Relaxed structures: Nb2CN

Films of Nb2CN with (11-20) faces were cut to different thicknesses. Each has the bulk's composition, and bare surfaces. Indices refer to the conventional cell of the ordered crystal (P63/mmc). The in-plane lattice was held at the bulk's, and all atoms relaxed.

The (11-20) surface of Nb2CN (P63/mmc), 4.7 Å film, relaxed in r2SCAN:
24
Lattice="10.6204 0 0 0 5.4086 0 0 0 16.101" pbc="T T F"
N 0 2.704 6.513
N 5.31 2.704 6.513
C 2.655 0.558 6.581
C 7.965 4.85 6.581
Nb 6.509 1.031 6.68
Nb 9.421 1.031 6.68
Nb 1.199 4.378 6.68
Nb 4.111 4.378 6.68
N 0 0 8.05
N 5.31 0 8.05
Nb 1.339 1.655 8.05
Nb 3.971 1.655 8.05
C 7.965 1.9 8.05
C 2.655 3.508 8.05
Nb 6.649 3.754 8.05
Nb 9.281 3.754 8.05
Nb 6.509 1.031 9.42
Nb 9.421 1.031 9.42
Nb 1.199 4.378 9.42
Nb 4.111 4.378 9.42
C 2.655 0.558 9.52
C 7.965 4.85 9.52
N 0 2.704 9.588
N 5.31 2.704 9.588

The (11-20) surface of Nb2CN (P63/mmc), 4.7 Å film, relaxed in PBEsol:
24
Lattice="10.5616 0 0 0 5.3677 0 0 0 16.101" pbc="T T F"
N 0 2.684 6.499
N 5.281 2.684 6.499
C 2.64 0.573 6.626
C 7.921 4.795 6.626
Nb 6.468 1.003 6.672
Nb 9.374 1.003 6.672
Nb 1.187 4.365 6.672
Nb 4.094 4.365 6.672
N 0 0 8.05
N 5.281 0 8.05
Nb 1.299 1.67 8.05
Nb 3.982 1.67 8.05
C 7.921 1.856 8.05
C 2.64 3.512 8.05
Nb 6.58 3.698 8.05
Nb 9.263 3.698 8.05
Nb 6.468 1.003 9.429
Nb 9.374 1.003 9.429
Nb 1.187 4.365 9.429
Nb 4.094 4.365 9.429
C 2.64 0.573 9.474
C 7.921 4.795 9.474
N 0 2.684 9.602
N 5.281 2.684 9.602

The (11-20) surface of Nb2CN (P63/mmc), 6.2 Å film, relaxed in r2SCAN:
32
Lattice="10.6204 0 0 0 5.4086 0 0 0 17.6514" pbc="T T F"
N 0 2.704 6.473
N 5.31 2.704 6.473
C 2.655 0.593 6.651
Nb 6.52 1.019 6.747
Nb 9.411 1.019 6.747
Nb 1.21 4.39 6.747
Nb 4.1 4.39 6.747
C 7.965 4.815 6.651
Nb 1.302 1.699 7.88
Nb 4.009 1.699 7.88
Nb 6.612 3.71 7.88
Nb 9.319 3.71 7.88
C 7.965 1.876 8.022
C 2.655 3.533 8.022
N 0 0 8.106
N 5.31 0 8.106
N 0 2.704 9.546
N 5.31 2.704 9.546
C 2.655 0.829 9.629
C 7.965 4.58 9.629
Nb 6.612 1.005 9.772
Nb 9.319 1.005 9.772
Nb 1.302 4.403 9.772
Nb 4.009 4.403 9.772
Nb 1.21 1.686 10.904
Nb 4.1 1.686 10.904
Nb 6.52 3.723 10.904
Nb 9.411 3.723 10.904
C 7.965 2.111 11
C 2.655 3.298 11
N 0 0 11.179
N 5.31 0 11.179

The (11-20) surface of Nb2CN (P63/mmc), 6.2 Å film, relaxed in PBEsol:
32
Lattice="10.5616 0 0 0 5.3677 0 0 0 17.6514" pbc="T T F"
N 0 2.684 6.478
N 5.281 2.684 6.478
C 2.64 0.597 6.682
C 7.921 4.77 6.682
Nb 6.481 1.003 6.755
Nb 9.361 1.003 6.755
Nb 1.201 4.365 6.755
Nb 4.08 4.365 6.755
Nb 1.281 1.701 7.908
Nb 4 1.701 7.908
Nb 6.562 3.666 7.908
Nb 9.281 3.666 7.908
C 7.921 1.85 8.036
C 2.64 3.518 8.036
N 0 0 8.106
N 5.281 0 8.106
N 0 2.684 9.546
N 5.281 2.684 9.546
C 2.64 0.834 9.615
C 7.921 4.534 9.615
Nb 6.562 0.982 9.744
Nb 9.281 0.982 9.744
Nb 1.281 4.385 9.744
Nb 4 4.385 9.744
Nb 1.201 1.681 10.896
Nb 4.08 1.681 10.896
Nb 6.481 3.687 10.896
Nb 9.361 3.687 10.896
C 7.921 2.087 10.97
C 2.64 3.281 10.97
N 0 0 11.174
N 5.281 0 11.174

The (11-20) surface of Nb2CN (P63/mmc), 7.8 Å film, relaxed in r2SCAN:
40
Lattice="10.6204 0 0 0 5.4086 0 0 0 19.2019" pbc="T T F"
N 0 2.704 6.464
N 5.31 2.704 6.464
C 2.655 0.609 6.608
C 7.965 4.799 6.608
Nb 6.521 1.02 6.678
Nb 9.409 1.02 6.678
Nb 1.211 4.389 6.678
Nb 4.099 4.389 6.678
Nb 1.314 1.688 7.899
Nb 3.996 1.688 7.899
Nb 6.624 3.72 7.899
Nb 9.306 3.72 7.899
N 0 0 8.022
N 5.31 0 8.022
C 7.965 1.835 8.032
C 2.655 3.574 8.032
C 2.655 0.859 9.601
Nb 6.558 0.926 9.601
Nb 9.373 0.926 9.601
N 0 2.704 9.601
N 5.31 2.704 9.601
Nb 1.247 4.482 9.601
Nb 4.063 4.482 9.601
C 7.965 4.55 9.601
N 0 0 11.179
N 5.31 0 11.179
C 7.965 1.835 11.17
C 2.655 3.574 11.17
Nb 1.314 1.688 11.303
Nb 3.996 1.688 11.303
Nb 6.624 3.72 11.303
Nb 9.306 3.72 11.303
Nb 6.521 1.02 12.524
Nb 9.409 1.02 12.524
Nb 1.211 4.389 12.524
Nb 4.099 4.389 12.524
C 2.655 0.609 12.594
C 7.965 4.799 12.594
N 0 2.704 12.738
N 5.31 2.704 12.738

The (11-20) surface of Nb2CN (P63/mmc), 7.8 Å film, relaxed in PBEsol:
40
Lattice="10.5616 0 0 0 5.3677 0 0 0 19.2019" pbc="T T F"
N 0 2.684 6.466
N 5.281 2.684 6.466
C 2.64 0.61 6.649
C 7.921 4.758 6.649
Nb 6.481 1.004 6.693
Nb 9.362 1.004 6.693
Nb 1.2 4.364 6.693
Nb 4.081 4.364 6.693
Nb 1.288 1.694 7.928
Nb 3.993 1.694 7.928
Nb 6.569 3.674 7.928
Nb 9.274 3.674 7.928
N 0 0 8.03
N 5.281 0 8.03
C 7.921 1.812 8.053
C 2.64 3.556 8.053
C 2.64 0.87 9.601
Nb 6.51 0.91 9.601
Nb 9.333 0.91 9.601
N 0 2.684 9.601
N 5.281 2.684 9.601
Nb 1.229 4.458 9.601
Nb 4.052 4.458 9.601
C 7.921 4.498 9.601
C 7.921 1.812 11.149
C 2.64 3.556 11.149
N 0 0 11.172
N 5.281 0 11.172
Nb 1.288 1.694 11.274
Nb 3.993 1.694 11.274
Nb 6.569 3.674 11.274
Nb 9.274 3.674 11.274
Nb 6.481 1.004 12.509
Nb 9.362 1.004 12.509
Nb 1.2 4.364 12.509
Nb 4.081 4.364 12.509
C 2.64 0.61 12.553
C 7.921 4.758 12.553
N 0 2.684 12.736
N 5.281 2.684 12.736
